Computed properties of Cu2AgIn (Pmmn)

Cu2AgIn was modelled from Au2AgIn (Pmmn) by replacing Au by Cu.

How was it computed?
VASP relaxed the cell in PBEsol, with PBE PAW potentials (Cu, Ag, In_d), a 500 eV cutoff, Gaussian smearing of 0.1 eV. A copy was also relaxed with the machine-learned potential PET-OMAD-S.

Computing times, on virtual CPUs of a shared Intel Xeon server
Method | k-points | One run
PBEsol (VASP) | 8×6×7 | 2 min on 2 CPUs
r2SCAN (VASP) | 8×6×7 | 5.7 min on 4 CPUs
PET-OMAD-S | n/a | under 1 s on 1 CPU
One run is the wall time to compute the 8-atom cell from scratch, at fixed geometry with those k-points, plus any analysis of its bands, orbitals and charges, which differs between methods.

The density of states is a broadened average over interpolated bands, and can be 20% or more from the value at the Fermi level itself.

Where are the atoms?
{"space_group": "Pmmn (No. 59, origin choice 1)", "abc_angstrom": [4.455, 5.813, 4.635], "angles": [90, 90, 90], "sites": [["Ag", "2a", 0, 0, 0.3033], ["In", "2b", 0, 0.5, 0.305], ["Cu", "4e", 0, 0.2489, 0.8195]]}

What does the calculation predict?
Method | Formation energy (eV/atom) | Volume per atom (Å³) | Bulk modulus (GPa) | Density of states within 0.4 eV of E_F (states/eV per atom)
PBEsol | 0.010 | 15.00 | n/a | 0.28
PET-OMAD-S | 0.011 | 14.97 | 111 | n/a

It has no band gap in PBEsol.

What is known of its stability?
At 0 K, PET-OMAD-S finds no imaginary vibration in a supercell of 64 atoms.